Magnetic moments of Na3GdBr6 (P21/c)

The starting structure is Materials Project mp-619747.

VASP relaxed the atoms and the lattice in PBE+U, with PBE PAW potentials (Na_pv, Br, Gd), a 520 eV cutoff, Gaussian smearing of 0.05 eV, U = 6 eV on Gd f and 4×3×2 k-points along the computed cell's own vectors. The spins are collinear and spin–orbit coupling is left out, so no moment has an orbital part. An atom's moment is the part within a sphere round it, so the atoms' moments needn't add up to the cell's. In a test, a search of spin orders like the one below ended with antiparallel spins for three in four known antiferromagnets, and with parallel ones for seven in eight ferromagnets.

Computing times, on virtual CPUs of a shared Intel Xeon server
Method | k-points | Work | Runs | Total CPU time
PBE+U (VASP) | 4×3×2 | 1 cell of 20 atoms, relaxed | 3 | 3.6 h
A total includes any relaxation, mostly from another method's geometry, and further runs for band edges, spin states, other properties or references, whose cells and meshes can differ.

The PBE+U formation energy is against the pure elements, each relaxed by the same method. It includes the fitted corrections of Wang et al. (2021) that the Materials Project uses: −0.534 eV for each Br. In a test on known compounds, such values lay typically 0.05 eV per atom from measured enthalpies, and over 0.18 in one case of ten. It doesn't show whether the crystal is stable against other compounds.

Property | Method and value
Net spin moment of the 20-atom cell | PBE+U gives 14.00 μB
Formation energy | PBE+U gives −2.014 eV/atom
Volume | PBE+U gives 31.41 Å³ per atom

In PBE+U the state given has parallel spins, and a gap at the computed k-points. Its spins started with sizes of 7 μB on Gd. The crystal was first relaxed from a start with parallel spins, and one other pattern of signs was then tried at that geometry. The first state is the one given. The other had antiparallel spins that cancel, and lay within 1 meV per atom of Gd of it, above or below. So small a difference leaves the true order open. The relaxation kept the symmetry of the atoms and their starting spins. Any distortions of under 0.02 Å were then averaged out.

The crystal is monoclinic, P21/c (No. 14), with a = 7.323 Å, b = 7.791 Å, c = 13.152 Å, β = 123.2°. These and the sites are of the conventional cell, and the computed one has 20 atoms.

Element | Site | Position | Spin moment in PBE+U (μB)
Na | 4e | 0.2933, 0.0823, 0.2633 | 0.00
Na | 2b | 1/2, 0, 0 | 0.00
Br | 4e | 0.3838, 0.3187, 0.0662 | −0.01
Br | 4e | 0.0939, 0.4330, 0.2381 | −0.01
Br | 4e | 0.2546, 0.8061, 0.0832 | −0.01
Gd | 2c | 0, 0, 1/2 | 6.86